Relaxed structures: Ti3VSi8

In Ti3VSi8, one Si atom in 24 (site 5 of 6) was replaced by Al, Ga or Bi. All runs used one cell of 36 atoms, in which the atoms and the lattice relaxed.

Ti3VSi8 (C2), relaxed in r2SCAN:
{"group": "C2", "cell": {"a": 3.496, "b": 13.331, "c": 7.111, "beta": 90.01}, "sites": [["Si", "2a", 0, 0.4435, 0], ["Si", "2a", 0, 0.7498, 0], ["Si", "2b", 0, 0.44, 0.5], ["Si", "2b", 0, 0.7485, 0.5], ["Si", "4c", 0, 0.5607, 0.2546], ["Si", "4c", 0.0001, 0.2481, 0.7488], ["Ti", "2a", 0, 0.1017, 0], ["Ti", "4c", 0.0001, 0.8964, 0.7483], ["V", "2b", 0, 0.1061, 0.5]]}

Ti3VSi8 (C2), relaxed in PBEsol:
{"group": "C2", "cell": {"a": 3.485, "b": 13.189, "c": 7.099, "beta": 90.02}, "sites": [["Si", "2a", 0, 0.4417, 0], ["Si", "2a", 0, 0.75, 0], ["Si", "2b", 0, 0.4384, 0.5], ["Si", "2b", 0, 0.7489, 0.5], ["Si", "4c", 0, 0.5619, 0.2546], ["Si", "4c", 0.0001, 0.2482, 0.7489], ["Ti", "2a", 0, 0.1013, 0], ["Ti", "4c", 0.0001, 0.8972, 0.7483], ["V", "2b", 0, 0.1054, 0.5]]}

Ti3VSi8 (started in C2), relaxed in r2SCAN+SOC:
{"group": "Amm2", "cell": {"a": 7.112, "b": 3.496, "c": 13.329}, "sites": [["Si", "2a", 0, 0, 0.2502], ["Si", "2a", 0, 0, 0.5565], ["Si", "2b", 0.5, 0, 0.2515], ["Si", "2b", 0.5, 0, 0.56], ["Si", "4c", 0.2512, 0, 0.7518], ["Si", "4c", 0.2547, 0, 0.4394], ["Ti", "2a", 0, 0, 0.8983], ["Ti", "4c", 0.2518, 0, 0.1036], ["V", "2b", 0.5, 0, 0.894]]}

Ti3VSi8 (started in C2), relaxed in HSE06:
{"group": "Amm2", "cell": {"a": 7.088, "b": 3.484, "c": 13.272}, "sites": [["Si", "2a", 0, 0, 0.4428], ["Si", "2a", 0, 0, 0.7498], ["Si", "2b", 0.5, 0, 0.4387], ["Si", "2b", 0.5, 0, 0.7482], ["Si", "4c", 0.2512, 0, 0.2485], ["Si", "4c", 0.2548, 0, 0.5615], ["Ti", "2a", 0, 0, 0.1015], ["Ti", "4c", 0.252, 0, 0.8963], ["V", "2b", 0.5, 0, 0.1064]]}

Ti3VSi8 (C2), relaxed in HISS:
{"group": "C2", "cell": {"a": 3.464, "b": 13.184, "c": 7.056, "beta": 90.02}, "sites": [["Si", "2a", 0, 0.2503, 0], ["Si", "2a", 0, 0.5573, 0], ["Si", "2b", 0, 0.2518, 0.5], ["Si", "2b", 0, 0.5615, 0.5], ["Si", "4c", 0, 0.7514, 0.7488], ["Si", "4c", 0, 0.4385, 0.2549], ["Ti", "2a", 0, 0.8987, 0], ["Ti", "4c", 0, 0.1034, 0.2522], ["V", "2b", 0, 0.8938, 0.5]]}

Al substituting for Si (site 5 of 6) in Ti3VSi8 (C2), 1 in 24, relaxed in r2SCAN:
36
Lattice="-7.1443 3.5032 0 0.0002 -5.2544 -6.638 0.0002 -5.2544 6.638" pbc="T T T"
Si -3.572 -3.503 -5.847
Ti -1.79 -5.252 -5.281
Ti -5.354 -1.754 -5.281
Si -1.797 -7 -3.297
Si -3.568 -5.251 -3.294
Si 0 -5.254 -3.316
Si -5.347 -3.499 -3.294
Si -1.797 -3.506 -3.294
Si -3.576 -1.755 -3.294
Si -5.347 -0.005 -3.297
V -3.571 -7.003 -1.401
Ti -0.002 -7.012 -1.358
V -3.572 -3.503 -1.395
Ti -7.142 0.007 -1.358
V -3.573 -0.003 -1.401
Si -1.821 -8.76 -0.818
Si -5.322 -5.256 -0.819
Si -1.791 -5.253 -0.752
Si -5.353 -1.752 -0.752
Si -1.822 -1.749 -0.819
Si -5.323 1.754 -0.818
Si -7.142 -5.239 0.737
Si -0.002 -1.767 0.737
Si -3.573 -5.27 0.792
Si -3.571 -1.736 0.792
Al 0 -5.254 0.946
Ti -1.849 -7.045 1.363
Ti -5.292 -3.541 1.36
Ti -1.852 -3.464 1.36
Ti -5.295 0.04 1.363
Si 0.001 -7.008 3.29
Si -1.796 -5.255 3.316
Si -3.572 -3.503 3.344
Si 0 -3.501 3.29
Si -5.348 -1.751 3.316
Ti 0 -5.254 5.268

Al substituting for Si (site 5 of 6) in Ti3VSi8 (C2), 1 in 24, relaxed in PBEsol:
36
Lattice="-7.127 3.4914 0 -0.0001 -5.2372 -6.5783 -0.0001 -5.2372 6.5783" pbc="T T T"
Si -3.564 -3.492 -5.771
Ti -1.787 -5.235 -5.242
Ti -5.34 -1.749 -5.242
Si -1.793 -6.977 -3.268
Si -3.56 -5.233 -3.269
Si 0 -5.237 -3.289
Si -5.335 -3.488 -3.265
Si -1.792 -3.495 -3.265
Si -3.568 -1.75 -3.269
Si -5.334 -0.006 -3.268
V -3.563 -6.98 -1.383
V -3.564 -3.492 -1.378
V -3.564 -0.004 -1.383
Ti -0.002 -6.991 -1.344
Ti -7.125 0.008 -1.344
Si -1.817 -8.731 -0.824
Si -5.309 -5.24 -0.824
Si -1.791 -5.237 -0.767
Si -5.336 -1.747 -0.767
Si -1.818 -1.744 -0.824
Si -5.311 1.748 -0.824
Si -3.563 -5.253 0.807
Si -7.125 -5.223 0.756
Si -0.002 -1.76 0.756
Si -3.564 -1.73 0.807
Al 0 -5.237 0.939
Ti -1.843 -7.022 1.343
Ti -5.279 -3.529 1.34
Ti -1.848 -3.454 1.34
Ti -5.284 0.039 1.343
Si -1.793 -5.238 3.289
Si -7.126 -3.495 3.262
Si -3.564 -3.492 3.31
Si -0.001 -3.488 3.262
Si -5.334 -1.745 3.289
Ti 0 -5.237 5.229

Al substituting for Si (site 5 of 6) in Ti3VSi8 (C2), 1 in 24, relaxed in r2SCAN+SOC:
36
Lattice="-7.1447 3.5025 0 0.0002 -5.2534 -6.6383 0.0002 -5.2534 6.6383" pbc="T T T"
Si -3.572 -3.502 -5.847
Ti -1.79 -5.251 -5.282
Ti -5.354 -1.754 -5.282
Si -1.797 -6.999 -3.298
Si 0 -5.253 -3.316
Si -3.568 -5.25 -3.293
Si -5.347 -3.498 -3.295
Si -1.797 -3.506 -3.295
Si -3.576 -1.754 -3.293
Si -5.347 -0.005 -3.298
V -3.572 -7.002 -1.401
Ti -0.001 -7.011 -1.359
V -3.572 -3.502 -1.395
Ti -7.143 0.007 -1.359
V -3.572 -0.002 -1.401
Si -1.821 -8.758 -0.818
Si -5.321 -5.255 -0.818
Si -1.792 -5.253 -0.752
Si -5.352 -1.752 -0.752
Si -1.823 -1.749 -0.818
Si -5.323 1.754 -0.818
Si -7.143 -5.237 0.736
Si -0.001 -1.767 0.736
Si -3.573 -5.268 0.792
Si -3.571 -1.736 0.792
Al 0 -5.253 0.945
Ti -1.85 -7.043 1.363
Ti -5.292 -3.54 1.36
Ti -1.853 -3.465 1.36
Ti -5.294 0.038 1.363
Si 0.001 -7.007 3.291
Si -1.796 -5.254 3.316
Si -3.572 -3.502 3.345
Si 0 -3.5 3.291
Si -5.348 -1.751 3.316
Ti 0 -5.253 5.268

Al substituting for Si (site 5 of 6) in Ti3VSi8 (C2), 1 in 24, relaxed in HSE06:
36
Lattice="-7.1239 3.4912 0 0.0005 -5.2356 -6.6077 0.0005 -5.2356 6.6077" pbc="T T T"
Si -3.561 -3.49 -5.801
Ti -1.786 -5.233 -5.257
Ti -5.337 -1.747 -5.257
Si -1.791 -6.974 -3.286
Si -3.557 -5.232 -3.274
Si 0.001 -5.236 -3.303
Si -5.332 -3.486 -3.283
Si -1.79 -3.494 -3.283
Si -3.566 -1.748 -3.274
Si -5.332 -0.006 -3.286
V -3.561 -6.978 -1.395
Ti -0.002 -6.988 -1.351
V -3.561 -3.49 -1.391
Ti -7.121 0.007 -1.351
V -3.562 -0.002 -1.395
Si -1.817 -8.729 -0.826
Si -5.304 -5.237 -0.826
Si -1.789 -5.234 -0.763
Si -5.334 -1.746 -0.763
Si -1.818 -1.743 -0.826
Si -5.306 1.748 -0.826
Si -7.122 -5.22 0.743
Si -0.001 -1.76 0.743
Si -3.562 -5.249 0.805
Si -3.561 -1.731 0.805
Al 0.001 -5.236 0.934
Ti -1.844 -7.018 1.357
Ti -5.277 -3.527 1.355
Ti -1.846 -3.453 1.355
Ti -5.279 0.038 1.357
Si 0.001 -6.984 3.279
Si -1.792 -5.236 3.302
Si -3.561 -3.49 3.332
Si 0 -3.487 3.279
Si -5.331 -1.745 3.302
Ti 0.001 -5.236 5.248

Al substituting for Si (site 5 of 6) in Ti3VSi8 (C2), 1 in 24, relaxed in HISS:
36
Lattice="-7.0912 3.4718 0 0.0006 -5.2065 -6.5657 0.0006 -5.2065 6.5657" pbc="T T T"
Si -3.545 -3.471 -5.761
Ti -1.777 -5.205 -5.227
Ti -5.313 -1.737 -5.227
Si -1.782 -6.936 -3.266
Si -3.54 -5.203 -3.253
Si 0.001 -5.206 -3.282
Si -5.309 -3.467 -3.263
Si -1.782 -3.475 -3.263
Si -3.55 -1.738 -3.253
Si -5.308 -0.005 -3.266
V -3.544 -6.94 -1.385
V -3.545 -3.471 -1.38
V -3.546 -0.002 -1.385
Ti -0.002 -6.949 -1.34
Ti -7.088 0.008 -1.34
Si -1.809 -8.681 -0.822
Si -5.28 -5.208 -0.822
Si -1.78 -5.204 -0.758
Si -5.31 -1.737 -0.758
Si -1.81 -1.734 -0.822
Si -5.281 1.74 -0.822
Si -7.089 -5.191 0.738
Si -0.001 -1.751 0.738
Si -3.545 -5.219 0.803
Si -3.545 -1.722 0.803
Al 0.001 -5.206 0.93
Ti -1.835 -6.979 1.346
Ti -5.253 -3.507 1.343
Ti -1.837 -3.434 1.343
Ti -5.255 0.038 1.346
Si 0.001 -6.945 3.258
Si -1.784 -5.207 3.28
Si -3.545 -3.471 3.312
Si 0 -3.468 3.258
Si -5.306 -1.735 3.28
Ti 0.001 -5.206 5.218

Ga substituting for Si (site 5 of 6) in Ti3VSi8 (C2), 1 in 24, relaxed in r2SCAN:
36
Lattice="-7.1311 3.5026 0 0.0004 -5.2532 -6.6588 0.0004 -5.2532 6.6588" pbc="T T T"
Si -3.565 -3.502 -5.864
Ti -1.792 -5.252 -5.291
Ti -5.338 -1.752 -5.291
Si -1.794 -7.002 -3.307
Si 0 -5.253 -3.329
Si -3.562 -5.25 -3.305
Si -5.337 -3.501 -3.305
Si -1.793 -3.503 -3.305
Si -3.568 -1.754 -3.305
Si -5.336 -0.002 -3.307
V -3.567 -7.002 -1.405
Ti -0.001 -7.014 -1.37
V -3.565 -3.502 -1.403
Ti -7.13 0.01 -1.37
V -3.564 -0.002 -1.405
Si -1.815 -8.756 -0.814
Si -5.313 -5.253 -0.812
Si -1.808 -5.253 -0.788
Si -5.323 -1.751 -0.788
Si -1.817 -1.751 -0.812
Si -5.315 1.752 -0.814
Si -7.13 -5.24 0.747
Si -0.001 -1.764 0.747
Si -3.562 -5.262 0.797
Si -3.568 -1.742 0.797
Ga 0 -5.253 0.857
Ti -1.829 -7.031 1.376
Ti -5.298 -3.527 1.374
Ti -1.832 -3.476 1.374
Ti -5.302 0.027 1.376
Si 0.001 -7.007 3.316
Si -1.793 -5.253 3.343
Si 0 -3.5 3.316
Si -5.337 -1.75 3.343
Si -3.565 -3.502 3.355
Ti 0 -5.253 5.297

Ga substituting for Si (site 5 of 6) in Ti3VSi8 (C2), 1 in 24, relaxed in PBEsol:
36
Lattice="-7.1137 3.4908 0 0.0001 -5.2359 -6.5951 0.0001 -5.2359 6.5951" pbc="T T T"
Si -3.557 -3.491 -5.785
Ti -1.789 -5.234 -5.249
Ti -5.325 -1.747 -5.249
Si -1.79 -6.979 -3.276
Si -3.554 -5.233 -3.277
Si 0 -5.236 -3.299
Si -5.325 -3.49 -3.275
Si -1.788 -3.491 -3.275
Si -3.56 -1.749 -3.277
Si -5.324 -0.003 -3.276
V -3.558 -6.979 -1.385
Ti -0.001 -6.991 -1.353
V -3.557 -3.491 -1.383
Ti -7.113 0.01 -1.353
V -3.555 -0.002 -1.385
Si -1.811 -8.727 -0.82
Si -5.301 -5.236 -0.818
Si -1.804 -5.236 -0.798
Si -5.309 -1.745 -0.798
Si -1.813 -1.745 -0.818
Si -5.302 1.746 -0.82
Si -7.112 -5.224 0.765
Si -3.553 -5.246 0.812
Si -0.001 -1.757 0.765
Si -3.561 -1.735 0.812
Ga 0 -5.236 0.862
Ti -1.824 -7.007 1.353
Ti -5.285 -3.516 1.352
Ti -1.828 -3.465 1.352
Ti -5.29 0.026 1.353
Si 0.001 -6.984 3.283
Si -1.789 -5.236 3.311
Si -3.557 -3.491 3.319
Si 0 -3.488 3.283
Si -5.324 -1.745 3.311
Ti 0 -5.236 5.253

Ga substituting for Si (site 5 of 6) in Ti3VSi8 (C2), 1 in 24, relaxed in r2SCAN+SOC:
36
Lattice="-7.1299 3.5024 0 0.0003 -5.253 -6.6598 0.0003 -5.253 6.6598" pbc="T T T"
Si -3.565 -3.502 -5.864
Ti -1.792 -5.251 -5.292
Ti -5.337 -1.752 -5.292
Si -1.794 -7.001 -3.309
Si 0 -5.253 -3.329
Si -3.562 -5.249 -3.304
Si -5.337 -3.501 -3.307
Si -1.793 -3.503 -3.307
Si -3.568 -1.754 -3.304
Si -5.335 -0.002 -3.309
V -3.567 -7.002 -1.405
Ti 0 -7.013 -1.371
V -3.565 -3.502 -1.403
Ti 0.001 -3.493 -1.371
V -3.563 -0.001 -1.405
Si -1.816 -8.755 -0.814
Si -5.312 -5.253 -0.811
Si -1.808 -5.253 -0.788
Si -5.321 -1.751 -0.788
Si -1.818 -1.751 -0.811
Si -5.313 1.752 -0.814
Si 0.001 -8.742 0.746
Si -0.001 -1.764 0.746
Si -3.562 -5.262 0.798
Si -3.567 -1.742 0.798
Ga 0 -5.253 0.855
Ti -1.829 -7.03 1.376
Ti -5.297 -3.527 1.375
Ti -1.832 -3.476 1.375
Ti -5.3 0.026 1.376
Si 0.001 -7.006 3.318
Si -1.793 -5.253 3.342
Si 0 -3.5 3.318
Si -5.336 -1.75 3.342
Si -3.565 -3.502 3.357
Ti 0 -5.253 5.298

Ga substituting for Si (site 5 of 6) in Ti3VSi8 (C2), 1 in 24, relaxed in HSE06:
36
Lattice="-7.1123 3.4913 0 0.0007 -5.2357 -6.6257 0.0007 -5.2357 6.6257" pbc="T T T"
Si -3.556 -3.49 -5.818
Ti -1.788 -5.234 -5.266
Ti -5.323 -1.746 -5.266
Si -1.789 -6.977 -3.294
Si -3.552 -5.232 -3.284
Si 0.001 -5.236 -3.314
Si -5.324 -3.489 -3.293
Si -1.787 -3.491 -3.293
Si -3.559 -1.748 -3.284
Si -5.322 -0.003 -3.294
V -3.558 -6.979 -1.399
Ti 0 -6.99 -1.361
V -3.556 -3.49 -1.397
Ti -7.111 0.01 -1.361
V -3.553 -0.001 -1.399
Si -1.811 -8.727 -0.823
Si -5.298 -5.235 -0.82
Si -1.804 -5.234 -0.797
Si -5.307 -1.746 -0.797
Si -1.813 -1.745 -0.82
Si -5.3 1.747 -0.823
Si -7.11 -5.222 0.753
Si -3.552 -5.244 0.81
Si -0.001 -1.758 0.753
Si -3.559 -1.736 0.81
Ga 0.001 -5.236 0.862
Ti -1.826 -7.007 1.369
Ti -5.281 -3.516 1.368
Ti -1.83 -3.464 1.368
Ti -5.285 0.027 1.369
Si 0.001 -6.984 3.301
Si -1.789 -5.236 3.323
Si -3.556 -3.49 3.343
Si 0 -3.487 3.301
Si -5.322 -1.744 3.323
Ti 0.001 -5.236 5.274

Ga substituting for Si (site 5 of 6) in Ti3VSi8 (C2), 1 in 24, relaxed in HISS:
36
Lattice="-7.0805 3.4713 0 0.0006 -5.2057 -6.5826 0.0006 -5.2057 6.5826" pbc="T T T"
Si -3.54 -3.47 -5.778
Ti -1.78 -5.204 -5.234
Ti -5.299 -1.736 -5.234
Si -1.78 -6.938 -3.274
Si -3.536 -5.202 -3.261
Si 0.001 -5.206 -3.293
Si -5.301 -3.469 -3.272
Si -1.778 -3.471 -3.272
Si -3.543 -1.738 -3.261
Si -5.299 -0.002 -3.274
V -3.542 -6.939 -1.387
V -3.54 -3.47 -1.385
V -3.538 -0.001 -1.387
Ti -0.001 -6.95 -1.349
Ti -7.078 0.01 -1.349
Si -1.803 -8.677 -0.819
Si -5.274 -5.205 -0.816
Si -1.796 -5.204 -0.791
Si -5.283 -1.736 -0.791
Si -1.805 -1.735 -0.816
Si -5.276 1.737 -0.819
Si -7.079 -5.192 0.748
Si -0.001 -1.748 0.748
Si -3.537 -5.213 0.807
Si -3.543 -1.727 0.807
Ga 0.001 -5.206 0.853
Ti -1.818 -6.967 1.358
Ti -5.258 -3.495 1.356
Ti -1.821 -3.445 1.356
Ti -5.261 0.027 1.358
Si 0.001 -6.944 3.278
Si -1.78 -5.206 3.301
Si -3.54 -3.47 3.322
Si 0.001 -3.467 3.278
Si -5.299 -1.734 3.301
Ti 0.001 -5.206 5.243

Bi substituting for Si (site 5 of 6) in Ti3VSi8 (C2), 1 in 24, relaxed in r2SCAN:
36
Lattice="-7.1671 3.5182 0 -0.0012 -5.2797 -6.8018 -0.0012 -5.2797 6.8018" pbc="T T T"
Si -3.585 -3.521 -6.026
Ti -1.83 -5.281 -5.367
Ti -5.34 -1.76 -5.367
Si -1.819 -7.036 -3.368
Si -3.588 -5.275 -3.364
Si -0.001 -5.28 -3.429
Si -5.361 -3.515 -3.368
Si -1.809 -3.526 -3.368
Si -3.582 -1.766 -3.364
Si -5.35 -0.005 -3.368
V -3.585 -3.521 -1.452
V -3.606 -7.055 -1.435
Ti -7.157 -3.535 -1.433
Ti -0.013 -3.506 -1.433
V -3.564 0.013 -1.435
Si -1.904 -5.293 -1.089
Si -5.266 -1.748 -1.089
Si -1.812 -8.796 -0.792
Si -5.356 -5.285 -0.785
Si -1.814 -1.756 -0.785
Si -5.358 1.754 -0.792
Si -3.531 -5.304 0.729
Si -3.639 -1.737 0.729
Si -7.165 -5.292 0.782
Si -0.005 -1.75 0.782
Bi -0.001 -5.28 0.855
Ti -1.877 -7.115 1.48
Ti -5.263 -3.595 1.473
Ti -1.907 -3.446 1.473
Ti -5.293 0.074 1.48
Si -7.167 -3.543 3.441
Si -0.002 -3.498 3.441
Si -1.823 -5.279 3.474
Si -3.585 -3.521 3.468
Si -5.347 -1.762 3.474
Ti -0.001 -5.28 5.424

Bi substituting for Si (site 5 of 6) in Ti3VSi8 (C2), 1 in 24, relaxed in PBEsol:
36
Lattice="-7.1518 3.5099 0 -0.0017 -5.2682 -6.7086 -0.0017 -5.2682 6.7086" pbc="T T T"
Si -3.578 -3.513 -5.921
Ti -1.827 -5.269 -5.307
Ti -5.329 -1.757 -5.307
Si -0.002 -5.268 -3.385
Si -1.817 -7.022 -3.324
Si -3.583 -5.264 -3.322
Si -5.35 -3.508 -3.324
Si -1.806 -3.518 -3.324
Si -3.572 -1.762 -3.322
Si -5.339 -0.004 -3.324
V -3.598 -7.047 -1.401
Ti -7.143 -3.527 -1.401
V -3.578 -3.513 -1.417
Ti -0.012 -3.5 -1.401
V -3.557 0.02 -1.401
Si -1.9 -5.282 -1.078
Si -5.255 -1.744 -1.078
Si -1.808 -8.776 -0.803
Si -5.342 -5.275 -0.798
Si -1.813 -1.752 -0.798
Si -5.347 1.75 -0.803
Si -3.526 -5.295 0.749
Si -3.629 -1.731 0.749
Si -7.148 -5.281 0.799
Si -0.007 -1.745 0.799
Bi -0.002 -5.268 0.863
Ti -1.872 -7.1 1.442
Ti -5.253 -3.587 1.434
Ti -1.902 -3.439 1.434
Ti -5.283 0.074 1.442
Si -1.821 -5.267 3.425
Si -7.152 -3.539 3.391
Si -3.578 -3.513 3.415
Si -0.003 -3.488 3.391
Si -5.334 -1.759 3.425
Ti -0.002 -5.268 5.355

Bi substituting for Si (site 5 of 6) in Ti3VSi8 (C2), 1 in 24, relaxed in r2SCAN+SOC:
36
Lattice="-7.1591 3.5212 0 -0.0011 -5.2841 -6.8015 -0.0011 -5.2841 6.8015" pbc="T T T"
Si -3.581 -3.523 -6.023
Ti -1.828 -5.285 -5.368
Ti -5.333 -1.761 -5.368
Si -1.817 -7.043 -3.369
Si -3.584 -5.279 -3.364
Si -0.001 -5.284 -3.428
Si -5.356 -3.519 -3.368
Si -1.805 -3.528 -3.368
Si -3.577 -1.768 -3.364
Si -5.344 -0.004 -3.369
V -3.581 -3.523 -1.451
V -3.599 -7.061 -1.434
Ti -7.152 -3.537 -1.432
Ti -0.009 -3.51 -1.432
V -3.562 0.014 -1.434
Si -1.904 -5.296 -1.098
Si -5.257 -1.751 -1.098
Si -1.81 -8.804 -0.793
Si -5.349 -5.289 -0.785
Si -1.812 -1.758 -0.785
Si -5.351 1.757 -0.793
Si -3.524 -5.308 0.73
Si -3.637 -1.739 0.73
Si -7.157 -5.297 0.783
Bi -0.001 -5.284 0.85
Si -0.005 -1.749 0.783
Ti -1.87 -7.121 1.482
Ti -5.26 -3.598 1.474
Ti -1.901 -3.448 1.474
Ti -5.291 0.074 1.482
Si -7.159 -3.545 3.444
Si -0.003 -3.502 3.444
Si -1.821 -5.283 3.475
Si -3.581 -3.523 3.468
Si -5.34 -1.764 3.475
Ti -0.001 -5.284 5.425

Bi substituting for Si (site 5 of 6) in Ti3VSi8 (C2), 1 in 24, relaxed in HSE06:
36
Lattice="-7.1452 3.503 0 -0.0007 -5.256 -6.7614 -0.0007 -5.256 6.7614" pbc="T T T"
Si -3.573 -3.504 -5.967
Ti -1.822 -5.256 -5.34
Ti -5.324 -1.753 -5.34
Si -1.814 -7.004 -3.356
Si -0.001 -5.256 -3.411
Si -5.344 -3.5 -3.358
Si -1.802 -3.509 -3.358
Si -5.333 -0.005 -3.356
Si -3.577 -5.25 -3.349
Si -3.57 -1.759 -3.349
V -3.573 -3.504 -1.45
V -3.593 -7.014 -1.432
Ti -7.134 -3.516 -1.422
Ti -0.012 -3.493 -1.422
V -3.553 0.005 -1.432
Si -1.896 -5.267 -1.07
Si -5.251 -1.742 -1.07
Si -1.81 -8.755 -0.802
Si -5.336 -5.258 -0.794
Si -1.81 -1.751 -0.794
Si -5.337 1.746 -0.802
Si -7.142 -5.266 0.788
Si -3.527 -5.279 0.756
Si -3.62 -1.73 0.756
Si -0.004 -1.743 0.788
Bi -0.001 -5.256 0.858
Ti -1.872 -7.078 1.468
Ti -5.248 -3.573 1.465
Ti -1.899 -3.436 1.465
Ti -5.275 0.069 1.468
Si -1.818 -5.256 3.449
Si -7.145 -3.526 3.42
Si -3.573 -3.504 3.449
Si -0.002 -3.483 3.42
Si -5.329 -1.753 3.449
Ti -0.001 -5.256 5.393

Bi substituting for Si (site 5 of 6) in Ti3VSi8 (C2), 1 in 24, relaxed in HISS:
36
Lattice="-7.1056 3.4892 0 -0.0006 -5.235 -6.7171 -0.0006 -5.235 6.7171" pbc="T T T"
Si -3.553 -3.49 -5.922
Ti -1.81 -5.235 -5.31
Ti -5.296 -1.746 -5.31
Si -0.001 -5.235 -3.385
Si -1.805 -6.975 -3.338
Si -3.557 -5.228 -3.328
Si -5.316 -3.485 -3.337
Si -1.79 -3.495 -3.337
Si -3.55 -1.753 -3.328
Si -5.302 -0.006 -3.338
V -3.568 -6.981 -1.423
Ti -7.102 -3.501 -1.41
V -3.553 -3.49 -1.44
Ti -0.005 -3.48 -1.41
V -3.539 0 -1.423
Si -1.885 -5.241 -1.064
Si -5.222 -1.74 -1.064
Si -1.802 -8.724 -0.797
Si -5.307 -5.237 -0.789
Si -1.8 -1.744 -0.789
Si -5.305 1.743 -0.797
Si -3.507 -5.256 0.755
Si -7.103 -5.247 0.781
Si -3.6 -1.725 0.755
Si -0.004 -1.734 0.781
Bi -0.001 -5.235 0.85
Ti -1.858 -7.048 1.457
Ti -5.222 -3.557 1.453
Ti -1.885 -3.423 1.453
Ti -5.249 0.068 1.457
Si -1.809 -5.236 3.425
Si -7.104 -3.511 3.402
Si -3.553 -3.49 3.428
Si -0.003 -3.47 3.402
Si -5.297 -1.745 3.425
Ti -0.001 -5.235 5.361
